Relaxed structures: ZnO

The crystal structure of ZnO was changed from zinc blende to P42/mnm, wurtzite or P63/mmc. The composition was held, and the atoms and the lattice relaxed within each structure's symmetry.

ZnO (F-43m), relaxed in vdW-DF-C09 (SIESTA):
{"group": "F-43m", "cell": {"a": 4.553}, "sites": [["O", "4d", 0.25, 0.25, 0.75], ["Zn", "4a", 0, 0, 0]]}

ZnO (P42/mnm), relaxed in vdW-DF-C09 (SIESTA):
{"group": "P4_2/mnm", "cell": {"a": 5.475, "c": 3.268}, "sites": [["O", "4f", 0.183, 0.817, 0.5], ["Zn", "4g", 0.1832, 0.1832, 0.5]]}

ZnO (P63mc), relaxed in vdW-DF-C09 (SIESTA):
{"group": "P6_3mc", "cell": {"a": 3.23, "c": 5.209}, "sites": [["O", "2b", "1/3", "2/3", 0.3794], ["Zn", "2b", "1/3", "2/3", 0.0009]]}

ZnO (P63/mmc), unstable to distortion according to a learned potential, relaxed in LDA (Quantum ESPRESSO):
{"group": "P6_3/mmc", "cell": {"a": 3.209, "c": 5.721}, "sites": [["O", "2c", "1/3", "2/3", 0.25], ["Zn", "2b", 0, 0, 0.25]]}

ZnO (P63/mmc), unstable to distortion according to a learned potential, relaxed in vdW-DF-C09 (SIESTA) (doubtful: it relaxed to a cell whose proportions differ from the given one's by over 8%):
{"group": "P6_3/mmc", "cell": {"a": 3.253, "c": 5.495}, "sites": [["O", "2c", "1/3", "2/3", 0.25], ["Zn", "2b", 0, 0, 0.25]]}
